Crystal record: V2CN (Pmm2)

This crystal was built from Mo2CN (Pmm2) by replacing Mo by V.

The geometry is from PBE (VASP, 520 eV cutoff) under symmetry constraints. Values from the machine-learned potential MACE-MPA-0 follow a separate relaxation.

Computing times, on virtual CPUs of a shared server
Method | k-points | One run
PBE (VASP) | 14×13×8 | 92 s on 1 CPU
r2SCAN (VASP) | 14×13×8 | 3.3 min on 1 CPU
MACE-MPA-0 | n/a | under 1 s on 1 CPU
One run is the wall time to compute the 4-atom cell from scratch, at fixed geometry with those k-points, plus any analysis of its bands, orbitals and charges, which differs between methods.

The density of states is a broadened average over interpolated bands, and can be 20% or more from the value at the Fermi level itself. The formation energy's elemental references include diamond-cubic C. The Fermi velocity is from interpolated bands, which at times puts it 10 to 20% too low.

The crystal is orthorhombic (Pmm2). Its primitive cell in extended XYZ format, in Å:
4
Lattice="2.6459 0 0 0 2.7945 0 0 0 4.84" pbc="T T T"
C 0 0 4.834
N 0 1.397 2.424
V 1.323 1.397 0.807
V 1.323 0 3.227

Property | PBE | MACE-MPA-0
Formation energy (eV/atom) | −0.666 | −0.609
Volume per atom (Å³) | 8.95 | 9.11
Bulk modulus (GPa) | n/a | 336
Density of states at E_F (states/eV per atom) | 0.83 | n/a
Highest phonon at Γ (cm⁻¹) | 630 | 575
Mean Fermi velocity (10⁵ m/s) | 2.3 | n/a

It has no band gap in PBE, and the states at the Fermi level are mainly V d.

A sample of this composition has been made, with a cell that fits Fm-3m (Roldán et al., 2014).

At 0 K, PBE finds no imaginary vibration at the zone centre.